Computed properties of WNb2Mo3 (Amm2)

WNb2Mo3 was derived from TiNb2Mo3 (Amm2; itself made from Nb by substitution) by replacing Ti by W.

Method
The geometry is from r2SCAN (our DFT code, 500 eV cutoff) under symmetry constraints. Values from the hybrid HSE06 (our DFT code) follow a separate relaxation.

Computing times, on virtual CPUs of a shared AMD EPYC server
Method | k-points | One run
r2SCAN (our DFT code) | 12×9×9 | 2.3 min on 1 CPU
MS1 (VASP) | 12×9×9 | not given
r2SCAN+SOC (our DFT code) | 12×9×9 | 2.3 min on 4 CPUs
HSE06 (our DFT code) | 10×7×7 | 93 s on 6 CPUs
HSE12s (our DFT code) | 10×7×7 | 1.8 min on 6 CPUs
One run is the wall time to compute the 6-atom cell from scratch, at fixed geometry with those k-points, plus any analysis of its bands, orbitals and charges, which differs between methods.

The plasma energy is the unscreened one, from the bands' slopes on the Fermi surface, which was sampled on a fine grid of its own, and not on the k-mesh. It is not the plasmon's energy, which is shifted by transitions between bands. Among metals that have been measured, Drude fits to optical data mostly come within 10% of such values for simple and noble metals. They are up to about 40% lower for transition metals and their compounds, and lower still for strongly correlated ones. The mean over directions is a root mean square. Spin-orbit coupling can matter with W: in tests on metals with 5d elements, it lowered the plasma energy by 5% typically and 17% at most. The resistivity is only the part that phonons cause in a perfect, ordered crystal, by the Boltzmann equation with harmonic phonons and no thermal expansion. In tests, half of 74 compounds measured 1.1 to 2 times r2SCAN's value, or 1.2 to 2.1 times PBEsol's, in part from their defects. A quarter measured more, carbides often several times as much, and a few about a third less than was computed. Spin-orbit coupling is left out, and can matter with W: in tests with Ta, W, Re, Ir and Pt, leaving it out put the resistivity 4 to 36% low. The mean over directions is the inverse of the mean conductivity, and is near a polycrystal's value. HSE06 tends to make a metal's bands too wide and its moments too large, so a GGA is often nearer to measurement.

Structure
The crystal is orthorhombic (Amm2). Its primitive cell in POSCAR format:
WNb2Mo3
1.0
3.1985 0 0
0 2.2676 6.7732
0 -2.2676 6.7732
W Nb Mo
1 2 3
Direct
0.5 0.1698 0.1698
0 0.9989 0.9989
0 0.6672 0.6672
0.5 0.4975 0.4975
0 0.3336 0.3336
0.5 0.833 0.833

Stability
At 0 K, r2SCAN finds no imaginary vibration in a supercell of 216 atoms.

Properties
Property | r2SCAN | HSE06
Formation energy (eV/atom) | −0.086 | −0.094
Volume per atom (Å³) | 16.38 | 16.16
Resistivity from phonons at 300 K (mean over directions), in μΩ cm | 4.6 | n/a
Drude plasma energy (mean over directions), in eV | 7.53 | n/a

It has no band gap in r2SCAN, and the states at the Fermi level are mainly Mo d and Nb d. It has none in HSE06 or HSE12s either.